Crystal record: MgIrGe (P-62m)

The starting structure is a calculated one from the Alexandria database (agm002343786).

How was it computed?
We optimised the atoms and lattice with plane-wave r2SCAN in VASP, keeping the symmetry. For comparison we relaxed it with PBEsol (VASP) and the machine-learned potential SevenNet-0.

Computing times, on virtual CPUs of a shared Intel Xeon server
Method | k-points | One run
r2SCAN (VASP) | 6×6×9 | 4.1 min on 1 CPU
PBEsol (VASP) | 6×6×9 | 1.8 min on 1 CPU
OFR2 (VASP) | 6×6×9 | 4.6 min on 1 CPU
MS0 (VASP) | 6×6×9 | 3.5 min on 1 CPU
SevenNet-0 | n/a | under 1 s on 1 CPU
One run is the wall time to compute the 9-atom cell from scratch, at fixed geometry with those k-points, plus any analysis of its bands, orbitals and charges, which differs between methods.

The density of states is a broadened average over interpolated bands, and can be 20% or more from the value at the Fermi level itself.

What does the calculation predict?
Property | r2SCAN | PBEsol | SevenNet-0
Formation energy (eV/atom) | −0.486 | −0.439 | −0.475
Volume per atom (Å³) | 15.89 | 15.79 | 16.24
Bulk modulus (GPa) | n/a | 154 | 134
Density of states at E_F (states/eV per atom) | 0.32 | 0.34 | n/a
Shear modulus (GPa) | n/a | 57 | 27
Debye temperature from elasticity (K) | n/a | 315 | 219
Highest phonon at Γ (cm⁻¹) | n/a | 308 | 249

It has no band gap in r2SCAN. With 8×8×11 k-points in place of 6×6×9, r2SCAN gives a density of states at E_F of 0.29 states/eV per atom.

What is known of its stability?
At 0 K, PBEsol finds no imaginary vibration at the zone centre.

Where are the atoms?
The crystal is hexagonal (P-62m). Its primitive cell in extended XYZ format, in Å:
9
Lattice="3.2938 5.7051 0 -6.5876 0 0 0 0 3.805" pbc="T T T"
Mg -1.941 3.362 0
Mg -2.706 0 0
Mg 1.353 2.343 0
Ge 0 0 0
Ge -3.294 1.902 1.903
Ge 0 3.803 1.903
Ir -0.839 1.453 1.903
Ir -4.91 0 1.903
Ir 2.455 4.252 1.903